Relaxed structures: LaBi2O4Cl

Shear strain was applied to LaBi2O4Cl between [110] and [001]. The strain is the decrease of the right angle between them, in hundredths of a radian. Only the atoms relaxed in the strained cells.

LaBi2O4Cl (P4/mmm), relaxed in PBEsol+D3(BJ) (VASP):
{"group": "P4/mmm", "cell": {"a": 3.908, "c": 8.806}, "sites": [["Bi", "2h", 0.5, 0.5, 0.2929], ["Cl", "1b", 0, 0, 0.5], ["La", "1a", 0, 0, 0], ["O", "4i", 0, 0.5, 0.1696]]}

LaBi2O4Cl (P4/mmm), +0.75% shear strain between [110] and [001], relaxed in PBEsol (our DFT code):
{"group": "C2/m", "cell": {"a": 5.564, "b": 5.564, "c": 9.006, "beta": 90.43}, "sites": [["Bi", "4i", 0.0035, 0.5, 0.2865], ["Cl", "2c", 0, 0, 0.5], ["La", "2a", 0, 0, 0], ["O", "8j", 0.2485, 0.2499, 0.8331]]}

LaBi2O4Cl (P4/mmm), +0.75% shear strain between [110] and [001], relaxed in r2SCAN (our DFT code):
{"group": "C2/m", "cell": {"a": 5.592, "b": 5.592, "c": 9.155, "beta": 90.43}, "sites": [["Bi", "4i", 0.0036, 0.5, 0.2828], ["Cl", "2c", 0, 0, 0.5], ["La", "2a", 0, 0, 0], ["O", "8j", 0.2486, 0.2498, 0.8338]]}

LaBi2O4Cl (P4/mmm), +1.5% shear strain between [110] and [001], relaxed in PBEsol (our DFT code):
{"group": "C2/m", "cell": {"a": 5.564, "b": 5.564, "c": 9.006, "beta": 90.86}, "sites": [["Bi", "4i", 0.0071, 0.5, 0.2865], ["Cl", "2c", 0, 0, 0.5], ["La", "2a", 0, 0, 0], ["O", "8j", 0.2471, 0.2497, 0.8331]]}

LaBi2O4Cl (P4/mmm), +1.5% shear strain between [110] and [001], relaxed in r2SCAN (our DFT code):
{"group": "C2/m", "cell": {"a": 5.592, "b": 5.592, "c": 9.155, "beta": 90.86}, "sites": [["Bi", "4i", 0.0071, 0.5, 0.2828], ["Cl", "2c", 0, 0, 0.5], ["La", "2a", 0, 0, 0], ["O", "8j", 0.2472, 0.2496, 0.8338]]}

LaBi2O4Cl (P4/mmm), +2.25% shear strain between [110] and [001], relaxed in PBEsol (our DFT code):
{"group": "C2/m", "cell": {"a": 5.564, "b": 5.564, "c": 9.006, "beta": 91.29}, "sites": [["Bi", "4i", 0.0105, 0.5, 0.2865], ["Cl", "2c", 0, 0, 0.5], ["La", "2a", 0, 0, 0], ["O", "8j", 0.2456, 0.2495, 0.8331]]}

LaBi2O4Cl (P4/mmm), +2.25% shear strain between [110] and [001], relaxed in PBEsol+D3(BJ) (VASP):
{"group": "C2/m", "cell": {"a": 5.527, "b": 5.527, "c": 8.809, "beta": 91.29}, "sites": [["Bi", "4i", 0.0093, 0.5, 0.2929], ["Cl", "2c", 0, 0, 0.5], ["La", "2a", 0, 0, 0], ["O", "8j", 0.246, 0.2494, 0.8304]]}

LaBi2O4Cl (P4/mmm), +2.25% shear strain between [110] and [001], relaxed in r2SCAN (our DFT code):
{"group": "C2/m", "cell": {"a": 5.592, "b": 5.592, "c": 9.156, "beta": 91.29}, "sites": [["Bi", "4i", 0.0106, 0.5, 0.2828], ["Cl", "2c", 0, 0, 0.5], ["La", "2a", 0, 0, 0], ["O", "8j", 0.2458, 0.2494, 0.8338]]}
